Relaxed structures from a DFT study of H on O's site in BeO (P63mc)

They can include metastable forms, forms that only their symmetry keeps from distorting, and reference structures, such as a clean host or a free molecule. Many lattices were held, and may come from another functional.

A supercell with the defect (36 Be, 1 H and 35 O atoms, charge +1), relaxed in r2SCAN:
72
Lattice="8.0785 0 0 4.0393 6.9962 0 0 0 8.7474" pbc="T T T"
Be 4.041 3.885 -0.001
O 2.683 1.552 1.655
O 5.399 1.552 1.655
H 8.08 1.553 1.688
O 4.041 3.885 1.656
O 6.741 3.876 1.655
O 9.42 3.876 1.655
O 5.382 6.228 1.655
O 8.08 6.217 1.657
O 10.778 6.228 1.655
Be 1.459 0.713 2.238
Be 6.617 0.713 2.238
Be 4.038 0.775 2.193
Be 2.696 3.114 2.199
Be 5.379 3.114 2.199
Be 8.077 3.242 2.238
Be 4.038 5.437 2.199
Be 6.734 5.445 2.193
Be 9.42 5.445 2.193
O 1.342 0.78 3.829
O 4.037 0.78 3.837
O 6.733 0.78 3.829
O 2.691 3.111 3.842
O 5.383 3.111 3.842
O 8.077 3.108 3.829
O 4.037 5.442 3.842
O 6.729 5.442 3.837
O 9.424 5.442 3.837
Be 2.704 1.563 4.383
Be 5.377 1.563 4.383
Be 8.08 1.553 4.371
Be 4.041 3.885 4.381
Be 6.72 3.89 4.383
Be 9.439 3.89 4.383
Be 5.384 6.204 4.383
Be 8.08 6.218 4.381
Be 10.776 6.204 4.383
O 2.695 1.553 6.026
O 5.387 1.553 6.026
O 8.08 1.553 6.027
O 4.041 3.885 6.03
O 6.734 3.886 6.026
O 9.426 3.886 6.026
O 5.388 6.217 6.026
O 8.08 6.217 6.029
O 10.772 6.217 6.026
Be 1.358 0.771 6.535
Be 6.717 0.771 6.535
Be 8.077 3.126 6.535
Be 4.038 0.776 6.562
Be 2.694 3.112 6.562
Be 5.381 3.112 6.562
Be 4.038 5.439 6.562
Be 6.733 5.444 6.562
Be 9.421 5.444 6.562
O 1.339 0.782 8.217
O 4.037 0.78 8.219
O 6.735 0.782 8.217
O 2.69 3.11 8.217
O 5.385 3.11 8.217
O 8.077 3.105 8.217
O 4.037 5.444 8.217
O 6.729 5.442 8.219
O 9.424 5.442 8.219
Be 8.08 1.553 8.52
Be 2.699 1.56 8.74
Be 5.382 1.56 8.74
Be 6.725 3.887 8.74
Be 9.434 3.887 8.74
Be 5.384 6.21 8.74
Be 8.08 6.218 8.745
Be 10.776 6.21 8.74

A supercell with the defect (96 Be, 1 H and 95 O atoms, charge +1), relaxed in r2SCAN:
192
Lattice="10.7714 0 0 5.3857 9.3283 0 0 0 13.1211" pbc="T T T"
O 2.68 1.554 1.654
O 5.385 1.556 1.653
O 8.091 1.554 1.654
H 10.771 1.554 1.688
O 4.035 3.885 1.654
O 6.736 3.885 1.654
O 9.432 3.877 1.654
O 12.11 3.876 1.654
O 5.386 6.223 1.654
O 8.078 6.218 1.653
O 10.771 6.217 1.655
O 13.465 6.218 1.653
O 6.727 8.563 1.654
O 9.423 8.552 1.655
O 12.119 8.552 1.655
O 14.816 8.563 1.654
Be 1.465 0.708 2.238
Be 9.307 0.709 2.238
Be 4.057 0.773 2.192
Be 6.715 0.774 2.192
Be 2.699 3.113 2.198
Be 5.386 3.113 2.191
Be 8.072 3.114 2.198
Be 10.771 3.247 2.238
Be 4.042 5.44 2.191
Be 6.73 5.44 2.191
Be 9.419 5.458 2.191
Be 12.123 5.459 2.192
Be 5.386 7.766 2.198
Be 8.09 7.76 2.191
Be 10.771 7.774 2.191
Be 13.453 7.761 2.192
O 1.344 0.779 3.827
O 4.038 0.779 3.838
O 6.734 0.779 3.838
O 9.427 0.779 3.827
O 2.693 3.11 3.841
O 5.386 3.11 3.84
O 8.079 3.11 3.841
O 10.771 3.107 3.827
O 4.04 5.442 3.84
O 6.732 5.442 3.84
O 9.425 5.44 3.838
O 12.118 5.44 3.838
O 5.386 7.774 3.841
O 8.077 7.774 3.838
O 10.772 7.774 3.839
O 13.466 7.774 3.838
Be 2.704 1.562 4.387
Be 5.385 1.557 4.38
Be 8.067 1.562 4.388
Be 10.771 1.554 4.377
Be 4.043 3.889 4.38
Be 6.727 3.889 4.38
Be 9.412 3.893 4.388
Be 12.13 3.893 4.387
Be 5.385 6.213 4.38
Be 8.076 6.217 4.38
Be 10.771 6.221 4.38
Be 13.466 6.217 4.38
Be 6.731 8.537 4.388
Be 9.426 8.55 4.38
Be 12.116 8.55 4.38
Be 14.811 8.537 4.388
O 2.691 1.554 6.026
O 5.385 1.554 6.026
O 8.079 1.554 6.026
O 10.771 1.554 6.017
O 4.039 3.886 6.027
O 6.732 3.886 6.027
O 9.426 3.886 6.026
O 12.116 3.886 6.026
O 5.385 6.219 6.027
O 8.078 6.219 6.026
O 10.771 6.218 6.026
O 13.464 6.219 6.026
O 6.732 8.552 6.026
O 9.424 8.551 6.026
O 12.118 8.551 6.026
O 14.81 8.552 6.026
Be 1.348 0.777 6.563
Be 4.042 0.776 6.564
Be 6.73 0.776 6.564
Be 9.424 0.777 6.563
Be 2.695 3.111 6.565
Be 5.386 3.11 6.564
Be 8.076 3.111 6.565
Be 10.772 3.111 6.563
Be 4.04 5.442 6.564
Be 6.732 5.442 6.564
Be 9.425 5.444 6.564
Be 12.118 5.444 6.564
Be 5.386 7.771 6.565
Be 8.081 7.773 6.564
Be 10.772 7.774 6.564
Be 13.462 7.773 6.564
O 1.345 0.778 8.214
O 4.039 0.778 8.214
O 6.732 0.778 8.214
O 9.426 0.778 8.214
O 2.693 3.11 8.213
O 5.386 3.11 8.215
O 8.079 3.11 8.213
O 10.772 3.108 8.214
O 4.039 5.442 8.215
O 6.732 5.442 8.215
O 9.425 5.442 8.214
O 12.118 5.442 8.214
O 5.386 7.774 8.213
O 8.079 7.774 8.214
O 10.772 7.774 8.214
O 13.464 7.774 8.214
Be 2.696 1.556 8.742
Be 5.385 1.555 8.747
Be 8.075 1.556 8.742
Be 10.771 1.555 8.739
Be 4.04 3.887 8.747
Be 6.73 3.887 8.747
Be 9.422 3.889 8.742
Be 12.12 3.889 8.742
Be 5.385 6.217 8.747
Be 8.078 6.218 8.747
Be 10.771 6.22 8.747
Be 13.464 6.218 8.747
Be 6.733 8.547 8.742
Be 14.81 8.547 8.742
Be 9.425 8.55 8.747
Be 12.117 8.55 8.747
O 2.694 1.554 10.4
O 5.385 1.554 10.402
O 8.077 1.554 10.4
O 10.771 1.554 10.41
O 4.039 3.886 10.402
O 6.732 3.886 10.402
O 9.424 3.888 10.4
O 12.118 3.888 10.4
O 5.385 6.219 10.402
O 8.079 6.219 10.403
O 10.771 6.218 10.402
O 13.464 6.219 10.402
O 6.732 8.55 10.4
O 14.81 8.55 10.4
O 9.424 8.551 10.402
O 12.118 8.551 10.402
Be 1.362 0.769 10.902
Be 4.043 0.776 10.931
Be 6.729 0.776 10.931
Be 9.41 0.769 10.902
Be 2.697 3.112 10.929
Be 5.386 3.11 10.932
Be 8.075 3.112 10.929
Be 10.772 3.127 10.902
Be 4.04 5.441 10.932
Be 6.732 5.441 10.932
Be 9.425 5.446 10.931
Be 12.119 5.446 10.931
Be 5.386 7.77 10.929
Be 8.082 7.771 10.931
Be 10.772 7.774 10.932
Be 13.461 7.771 10.931
O 1.342 0.781 12.591
O 4.036 0.779 12.59
O 6.736 0.779 12.59
O 9.43 0.78 12.591
O 2.691 3.109 12.589
O 5.386 3.11 12.589
O 8.081 3.109 12.59
O 10.772 3.104 12.591
O 4.04 5.442 12.589
O 6.732 5.442 12.589
O 9.426 5.438 12.59
O 12.117 5.438 12.59
O 5.386 7.776 12.59
O 8.076 7.776 12.59
O 10.772 7.774 12.59
O 13.467 7.776 12.59
Be 10.771 1.555 12.886
Be 2.7 1.561 13.114
Be 5.385 1.557 13.116
Be 8.071 1.561 13.114
Be 4.042 3.888 13.119
Be 6.729 3.888 13.119
Be 9.416 3.89 13.114
Be 12.126 3.89 13.114
Be 5.385 6.215 13.119
Be 8.076 6.218 13.116
Be 10.771 6.22 13.119
Be 13.466 6.218 13.116
Be 6.73 8.541 13.114
Be 14.812 8.541 13.114
Be 9.426 8.55 13.119
Be 12.117 8.55 13.119

A supercell with the defect (36 Be, 1 H and 35 O atoms, charge +1), relaxed in HSE06 with r2SCAN's correction to the forces for the k-mesh:
72
Lattice="8.0527 0 0 4.0263 6.9738 0 0 0 8.7199" pbc="T T T"
Be 4.027 3.873 -0.001
O 2.674 1.548 1.649
O 5.382 1.548 1.649
O 6.718 3.863 1.649
O 9.39 3.863 1.649
O 5.365 6.208 1.649
O 10.744 6.208 1.649
H 8.054 1.547 1.69
O 4.028 3.873 1.65
O 8.054 6.198 1.651
Be 1.452 0.712 2.231
Be 6.598 0.712 2.231
Be 4.025 0.773 2.185
Be 2.688 3.104 2.191
Be 5.362 3.104 2.191
Be 8.051 3.23 2.231
Be 4.025 5.419 2.191
Be 6.712 5.427 2.185
Be 9.39 5.427 2.185
O 1.338 0.778 3.819
O 4.024 0.778 3.824
O 6.711 0.778 3.819
O 2.683 3.101 3.829
O 5.366 3.101 3.829
O 8.051 3.098 3.819
O 4.024 5.425 3.829
O 6.708 5.425 3.824
O 9.394 5.425 3.824
Be 8.054 1.548 4.359
Be 2.695 1.557 4.369
Be 5.36 1.557 4.369
Be 4.028 3.873 4.367
Be 6.699 3.877 4.369
Be 9.408 3.877 4.369
Be 5.367 6.185 4.37
Be 8.054 6.198 4.367
Be 10.741 6.185 4.369
O 2.687 1.548 6.007
O 5.369 1.548 6.007
O 8.054 1.548 6.01
O 4.028 3.873 6.01
O 6.712 3.874 6.007
O 9.396 3.874 6.007
O 5.371 6.197 6.007
O 8.054 6.197 6.009
O 10.738 6.197 6.007
Be 1.354 0.768 6.516
Be 4.025 0.773 6.541
Be 6.695 0.768 6.516
Be 2.686 3.102 6.541
Be 5.364 3.102 6.541
Be 8.051 3.116 6.516
Be 4.025 5.422 6.541
Be 6.711 5.426 6.541
Be 9.391 5.427 6.541
O 1.336 0.779 8.191
O 4.024 0.778 8.192
O 6.713 0.779 8.191
O 2.681 3.1 8.191
O 5.367 3.1 8.191
O 8.051 3.096 8.191
O 4.024 5.427 8.191
O 6.707 5.425 8.192
O 9.394 5.425 8.192
Be 8.054 1.548 8.49
Be 2.691 1.555 8.713
Be 5.364 1.555 8.713
Be 6.703 3.875 8.713
Be 9.404 3.875 8.713
Be 5.367 6.19 8.713
Be 8.054 6.198 8.717
Be 10.741 6.19 8.713

A supercell with the defect (36 Be, 1 H and 35 O atoms, charge +1), relaxed in PBEsol with r2SCAN's correction to the forces for the k-mesh:
72
Lattice="8.0834 0 0 4.0417 7.0004 0 0 0 8.7516" pbc="T T T"
O 2.685 1.555 1.654
O 5.402 1.555 1.654
H 8.085 1.554 1.677
O 4.043 3.888 1.656
O 6.743 3.878 1.654
O 9.427 3.878 1.654
O 5.384 6.23 1.654
O 8.085 6.221 1.657
O 10.785 6.23 1.654
Be 1.456 0.715 2.236
Be 6.624 0.715 2.236
Be 4.04 0.776 2.193
Be 2.699 3.116 2.199
Be 5.381 3.116 2.199
Be 8.082 3.24 2.236
Be 4.04 5.439 2.199
Be 6.737 5.448 2.193
Be 9.426 5.447 2.193
O 1.342 0.781 3.832
O 4.04 0.781 3.838
O 6.738 0.781 3.832
O 2.693 3.113 3.843
O 5.387 3.113 3.843
O 8.082 3.109 3.832
O 4.04 5.446 3.843
O 6.733 5.446 3.838
O 9.43 5.446 3.838
Be 2.705 1.563 4.386
Be 5.381 1.563 4.386
Be 8.085 1.554 4.377
Be 4.043 3.888 4.383
Be 6.726 3.891 4.385
Be 9.444 3.892 4.386
Be 5.387 6.209 4.386
Be 8.085 6.221 4.383
Be 10.782 6.209 4.386
O 2.697 1.554 6.029
O 5.39 1.554 6.029
O 8.085 1.554 6.032
O 4.043 3.888 6.032
O 6.738 3.888 6.029
O 9.432 3.888 6.029
O 5.391 6.221 6.029
O 8.085 6.221 6.031
O 10.779 6.221 6.029
Be 1.358 0.772 6.543
Be 6.722 0.772 6.543
Be 8.082 3.127 6.543
Be 4.04 0.777 6.565
Be 2.696 3.114 6.565
Be 5.384 3.114 6.565
Be 4.04 5.443 6.565
Be 6.737 5.447 6.565
Be 9.427 5.447 6.565
O 1.342 0.781 8.223
O 4.04 0.781 8.222
O 6.737 0.781 8.223
O 2.692 3.113 8.22
O 5.388 3.113 8.22
O 8.081 3.109 8.223
O 4.04 5.447 8.22
O 6.733 5.446 8.222
O 9.43 5.446 8.222
Be 8.085 1.554 8.543
Be 2.702 1.561 8.744
Be 5.384 1.561 8.744
Be 6.729 3.89 8.744
Be 9.44 3.89 8.744
Be 5.388 6.213 8.744
Be 8.085 6.221 8.749
Be 10.781 6.213 8.744
Be 4.043 3.888 8.75
